Mg4SnGeO8 (F-43m)

Mg4SnGeO8 was modelled from Mg2SiO4 (Fd-3m) by replacing 50% of the Si by Ge in an ordered pattern, then replacing Si by Sn.

Method
We optimised the atoms and lattice with plane-wave r2SCAN in our DFT code, keeping the symmetry. We then ran the hybrid HSE06 (VASP) on the result. For comparison we relaxed it with PBEsol (our DFT code).

Computing times, on virtual CPUs of a shared Intel Xeon server
Method | k-points | One run
r2SCAN (our DFT code) | 5×5×5 | 73 s on 1 CPU
PBEsol (our DFT code) | 5×5×5 | 29 s on 1 CPU
r2SCAN+D3(BJ)-ATM (our DFT code) | 5×5×5 | 36 s on 1 CPU
MS1 (VASP) | 5×5×5 | not given
HSE06 (VASP) | 3×3×3 | not given
RS-DDH (VASP) | 3×3×3 | not given
HSE06+BSE (VASP) | 5×5×5 | not given
One run is the wall time to compute the 14-atom cell from scratch, at fixed geometry with those k-points, plus any analysis of its bands, orbitals and charges, which differs between methods. One run of RS-DDH (VASP) leaves out the run for its permittivity. The time of a method with +BSE in its name includes its semilocal bands and screening, but not the run whose gap it borrows.

Structure
The crystal is cubic (F-43m). Its primitive cell in POSCAR format:
Mg4SnGeO8
1.0
0 4.2114 4.2114
4.2114 0 4.2114
4.2114 4.2114 0
O Mg Ge Sn
8 4 1 1
Direct
0.8765 0.8765 0.8765
0.3835 0.3835 0.3835
0.8496 0.3835 0.3835
0.3704 0.8765 0.8765
0.8765 0.8765 0.3704
0.3835 0.3835 0.8496
0.3835 0.8496 0.3835
0.8765 0.3704 0.8765
0.624 0.624 0.624
0.1281 0.624 0.624
0.624 0.624 0.1281
0.624 0.1281 0.624
0 0 0
0.25 0.25 0.25

Mg has 6 O at 2.03 to 2.13 Å; Sn has 4 O at 1.95 Å; Ge has 4 O at 1.80 Å.

Stability
At 0 K, r2SCAN finds no imaginary vibration at the zone centre.

Properties
Property | r2SCAN | HSE06 | PBEsol
Band gap (eV) | 3.38 | 4.45 | 2.58
Formation energy (eV/atom) | −2.508 | n/a | −2.341
Volume per atom (Å³) | 10.67 | n/a | 10.73
Mean static permittivity | 8.9 | n/a | 9.6
Bulk modulus (GPa) | n/a | n/a | 155
Harmonic-mean electron mass (m_e) | 0.329 | n/a | 0.292

In r2SCAN the gap is direct; the valence edge is mainly O p. The hybrid RS-DDH in the program VASP disagrees on the band gap, giving 5.62 eV. Excitons were added by the Bethe-Salpeter equation (HSE06+BSE, in VASP), on PBEsol bands moved rigidly to the gap of HSE06. The equation's k-mesh and limited bands can put its refractive index 5% off, or 10% near the absorption edge. HSE06's gap is often 1 to 3 eV too narrow in a wide-gap crystal, and about 1 eV in a thin film, which puts the excitons too low by as much, and an index up to 15% too high. In HSE06+BSE, the mean refractive index at 589 nm is 1.93.